Relaxed structures: GaAlAs2

The Al and Ga atoms of GaAlAs2 were arranged in different patterns on the sites that they share. All patterns used one cell of 12 atoms with 6 of these sites, and the atoms and the lattice relaxed.

GaAlAs2 (Cm), P1 order, relaxed in PBE (VASP):
{"group": "Cm", "cell": {"a": 21.081, "b": 4.062, "c": 7.027, "beta": 109.41}, "sites": [["Al", "2a", 0, 0, 0.9994], ["Al", "2a", 0.1666, 0.5, 0.9997], ["Al", "2a", 0.3333, 0.5, 0.5001], ["As", "2a", 0.0416, 0, 0.3739], ["As", "2a", 0.0418, 0.5, 0.8761], ["As", "2a", 0.2081, 0, 0.8759], ["As", "2a", 0.2086, 0.5, 0.3741], ["As", "2a", 0.3747, 0, 0.3759], ["As", "2a", 0.3753, 0.5, 0.8744], ["Ga", "2a", 0, 0.5, 0.5], ["Ga", "2a", 0.1668, 0, 0.5003], ["Ga", "2a", 0.3333, 0, 0.0001]]}

GaAlAs2 (Cm), Cm order, relaxed in PBE (VASP):
{"group": "Cm", "cell": {"a": 21.082, "b": 4.061, "c": 7.028, "beta": 109.44}, "sites": [["Al", "2a", 0, 0.5, 0.4996], ["Al", "2a", 0.0001, 0, 0], ["Al", "2a", 0.3333, 0.5, 0.4994], ["As", "2a", 0.041, 0.5, 0.8741], ["As", "2a", 0.0411, 0, 0.3743], ["As", "2a", 0.2082, 0, 0.8745], ["As", "2a", 0.2086, 0.5, 0.375], ["As", "2a", 0.375, 0, 0.3758], ["As", "2a", 0.3752, 0.5, 0.8739], ["Ga", "2a", 0.1664, 0, 0.4991], ["Ga", "2a", 0.1664, 0.5, 0.9996], ["Ga", "2a", 0.3333, 0, 0.9997]]}
